Relaxed structures: Cu2SnBi

One point defect at a time was put into Cu2SnBi: Bi-on-Cu antisite; Bi-on-Sn antisite. The perfect cell has 32 atoms. Its lattice was held, and the atoms relaxed.

A neutral Bi-on-Cu antisite in Cu2SnBi (P-6m2), 32-atom cell, relaxed in PBEsol (VASP):
{"group": "P3m1", "cell": {"a": 8.469, "c": 10.122}, "sites": [["Bi", "1a", 0, 0, 0.1145], ["Bi", "1b", "1/3", "2/3", 0.2503], ["Bi", "1b", "1/3", "2/3", 0.7416], ["Bi", "3d", 0.3328, 0.1664, 0.7491], ["Bi", "3d", 0.3622, 0.1811, 0.2651], ["Cu", "1a", 0, 0, 0.3822], ["Cu", "1a", 0, 0, 0.6173], ["Cu", "1a", 0, 0, 0.8584], ["Cu", "3d", 0.0096, 0.5048, 0.3845], ["Cu", "3d", 0.5007, 0.0015, 0.6236], ["Cu", "3d", 0.5009, 0.0019, 0.1217], ["Cu", "3d", 0.5045, 0.009, 0.8753], ["Sn", "1c", "2/3", "1/3", 0.0011], ["Sn", "1c", "2/3", "1/3", 0.5077], ["Sn", "3d", 0.1661, 0.3322, 0.5012], ["Sn", "3d", 0.1848, 0.3696, 0.9885]]}

A neutral Bi-on-Sn antisite in Cu2SnBi (P-6m2), 32-atom cell, relaxed in PBEsol (VASP):
{"group": "P-6m2", "cell": {"a": 8.469, "c": 10.122}, "sites": [["Bi", "1a", 0, 0, 0], ["Bi", "2i", "2/3", "1/3", 0.2531], ["Bi", "6n", 0.167, 0.334, 0.2505], ["Cu", "2h", "1/3", "2/3", 0.1216], ["Cu", "2h", "1/3", "2/3", 0.3782], ["Cu", "6n", 0.3324, 0.1662, 0.3786], ["Cu", "6n", 0.34, 0.17, 0.1233], ["Sn", "1b", 0, 0, 0.5], ["Sn", "3j", 0.0002, 0.5001, 0], ["Sn", "3k", 0.001, 0.5005, 0.5]]}
